Orthorhombic EuDyCuS3 from first principles

The starting structure is Materials Project mp-542765.

Method
VASP relaxed the atoms and the lattice in PBE+U, with PBE PAW potentials (S, Cu, Eu, Dy_3), a 520 eV cutoff, Gaussian smearing of 0.05 eV, U = 6 eV on Eu f and 2×6×2 k-points along the computed cell's own vectors. The spins are collinear and spin–orbit coupling is left out, so no moment has an orbital part. An atom's moment is the part within a sphere round it, so the atoms' moments needn't add up to the cell's. In a test, a search of spin orders like the one below ended with antiparallel spins for three in four known antiferromagnets, and with parallel ones for seven in eight ferromagnets.

Computing times, on virtual CPUs of a shared Intel Xeon server
Method | k-points | Work | Runs | Total CPU time
PBE+U (VASP) | 2×6×2 | 1 cell of 24 atoms, relaxed | 4 | 14 h
A total includes any relaxation, mostly from another method's geometry, and further runs for band edges, spin states, other properties or references, whose cells and meshes can differ.

The 4f electrons of Dy are frozen in the core, as in Dy³⁺, so no computed moment includes theirs. By Hund's rules the free ion has 10 μB, from spin and orbit together, and a crystal's field can lower that. The PBE+U formation energy is against the pure elements, each relaxed by the same method. It includes the fitted corrections of Wang et al. (2021) that the Materials Project uses: −0.503 eV for each S. In a test on known compounds, such values lay typically 0.05 eV per atom from measured enthalpies, and over 0.18 in one case of ten. It doesn't show whether the crystal is stable against other compounds.

Structure
The crystal is orthorhombic (Pnma). Its 24-atom cell in fractional coordinates:
a, b, c = 10.288, 3.931, 12.97 Å; α, β, γ = 90°, 90°, 90°
S 0.9523 0.75 0.8815
S 0.0477 0.25 0.1185
S 0.4523 0.75 0.6185
S 0.5477 0.25 0.3815
S 0.5957 0.75 0.8908
S 0.4043 0.25 0.1092
S 0.0957 0.75 0.6092
S 0.9043 0.25 0.3908
S 0.7338 0.75 0.1714
S 0.2662 0.25 0.8286
S 0.2338 0.75 0.3286
S 0.7662 0.25 0.6714
Cu 0.7689 0.75 0.7751
Cu 0.2311 0.25 0.2249
Cu 0.2689 0.75 0.7249
Cu 0.7311 0.25 0.2751
Eu 0.2214 0.75 0.9994
Eu 0.7786 0.25 0.0006
Eu 0.7214 0.75 0.5006
Eu 0.2786 0.25 0.4994
Dy 0.9793 0.75 0.2585
Dy 0.0207 0.25 0.7415
Dy 0.4793 0.75 0.2415
Dy 0.5207 0.25 0.7585

Spin moments in μB, without the 4f electrons of Dy, in the same order of atoms:
PBE+U: −0.02 −0.02 −0.02 −0.02 −0.02 −0.02 −0.02 −0.02 −0.01 −0.01 −0.01 −0.01 −0.01 −0.01 −0.01 −0.01 6.73 6.73 6.73 6.73 0.00 0.00 0.00 0.00

Results
Net spin moment of the 24-atom cell, without the 4f electrons of Dy: PBE+U gives 28.00 μB
Formation energy: PBE+U gives −1.937 eV/atom
Volume: PBE+U gives 21.86 Å³ per atom

In PBE+U the state given has parallel spins, and a gap at the computed k-points. Its spins started with sizes of 1 μB on Cu and 7 μB on Eu. The crystal was first relaxed from a start with parallel spins, and two other patterns of signs were then tried at that geometry. The first state is the one given. The nearest other had antiparallel spins that cancel, and lay within 1 meV per atom of Eu of it, above or below. So small a difference leaves the true order open. The relaxation kept the symmetry of the atoms and their starting spins. Any distortions of under 0.02 Å were then averaged out.